Relaxed structures: MgSe

Biaxial strain was applied to MgSe in the (111) plane. Positive strain is tensile. The atoms and the rest of the lattice relaxed, so that the only stress is the imposed one.

MgSe (F-43m), -2.4% biaxial strain in the (111) plane, relaxed in r2SCAN (VASP):
{"group": "R3m", "cell": {"a": 4.099, "c": 10.476}, "sites": [["Mg", "3a", 0, 0, 0.9973], ["Se", "3a", 0, 0, 0.7527]]}

MgSe (F-43m), -2.4% biaxial strain in the (111) plane, relaxed in PBEsol (Quantum ESPRESSO):
{"group": "R3m", "cell": {"a": 4.097, "c": 10.491}, "sites": [["Mg", "3a", 0, 0, 0.0029], ["Se", "3a", 0, 0, 0.2471]]}

MgSe (F-43m), -2.4% biaxial strain in the (111) plane, relaxed in PBEsol+D3(BJ) (GPAW):
{"group": "R3m", "cell": {"a": 4.054, "c": 10.396}, "sites": [["Mg", "3a", 0, 0, 0.0031], ["Se", "3a", 0, 0, 0.2469]]}

MgSe (F-43m), -1.2% biaxial strain in the (111) plane, relaxed in r2SCAN (VASP):
{"group": "R3m", "cell": {"a": 4.149, "c": 10.381}, "sites": [["Mg", "3a", 0, 0, 0.0013], ["Se", "3a", 0, 0, 0.2487]]}

MgSe (F-43m), -1.2% biaxial strain in the (111) plane, relaxed in PBEsol (Quantum ESPRESSO):
{"group": "R3m", "cell": {"a": 4.148, "c": 10.388}, "sites": [["Mg", "3a", 0, 0, 0.9986], ["Se", "3a", 0, 0, 0.7514]]}

MgSe (F-43m), -1.2% biaxial strain in the (111) plane, relaxed in PBEsol+D3(BJ) (GPAW):
{"group": "R3m", "cell": {"a": 4.104, "c": 10.286}, "sites": [["Mg", "3a", 0, 0, 0.9984], ["Se", "3a", 0, 0, 0.7516]]}

MgSe (F-43m), +1.2% biaxial strain in the (111) plane, relaxed in r2SCAN (VASP):
{"group": "R3m", "cell": {"a": 4.25, "c": 10.192}, "sites": [["Mg", "3a", 0, 0, 0.9987], ["Se", "3a", 0, 0, 0.2513]]}

MgSe (F-43m), +1.2% biaxial strain in the (111) plane, relaxed in PBEsol (Quantum ESPRESSO):
{"group": "R3m", "cell": {"a": 4.249, "c": 10.179}, "sites": [["Mg", "3a", 0, 0, 0.9986], ["Se", "3a", 0, 0, 0.2514]]}

MgSe (F-43m), +1.2% biaxial strain in the (111) plane, relaxed in PBEsol+D3(BJ) (GPAW):
{"group": "R3m", "cell": {"a": 4.204, "c": 10.062}, "sites": [["Mg", "3a", 0, 0, 0.0016], ["Se", "3a", 0, 0, 0.7484]]}

MgSe (F-43m), +2.4% biaxial strain in the (111) plane, relaxed in r2SCAN (VASP):
{"group": "R3m", "cell": {"a": 4.3, "c": 10.1}, "sites": [["Mg", "3a", 0, 0, 0.9974], ["Se", "3a", 0, 0, 0.2526]]}

MgSe (F-43m), +2.4% biaxial strain in the (111) plane, relaxed in PBEsol (Quantum ESPRESSO):
{"group": "R3m", "cell": {"a": 4.299, "c": 10.075}, "sites": [["Mg", "3a", 0, 0, 0.0029], ["Se", "3a", 0, 0, 0.7471]]}

MgSe (F-43m), +2.4% biaxial strain in the (111) plane, relaxed in PBEsol+D3(BJ) (GPAW):
{"group": "R3m", "cell": {"a": 4.254, "c": 9.949}, "sites": [["Mg", "3a", 0, 0, 0.0032], ["Se", "3a", 0, 0, 0.7468]]}

MgSe (F-43m), +2.4% biaxial strain in the (111) plane, other dimensions held, relaxed in r2SCAN (VASP):
{"group": "R3m", "cell": {"a": 4.3, "c": 10.286}, "sites": [["Mg", "3a", 0, 0, 0.9987], ["Se", "3a", 0, 0, 0.2513]]}

MgSe (F-43m), +2.4% biaxial strain in the (111) plane, other dimensions held, relaxed in PBEsol (Quantum ESPRESSO):
{"group": "R3m", "cell": {"a": 4.299, "c": 10.283}, "sites": [["Mg", "3a", 0, 0, 0.0014], ["Se", "3a", 0, 0, 0.7486]]}

MgSe (F-43m), +2.4% biaxial strain in the (111) plane, other dimensions held, relaxed in PBEsol+D3(BJ) (GPAW):
{"group": "R3m", "cell": {"a": 4.254, "c": 10.175}, "sites": [["Mg", "3a", 0, 0, 0.0015], ["Se", "3a", 0, 0, 0.7485]]}
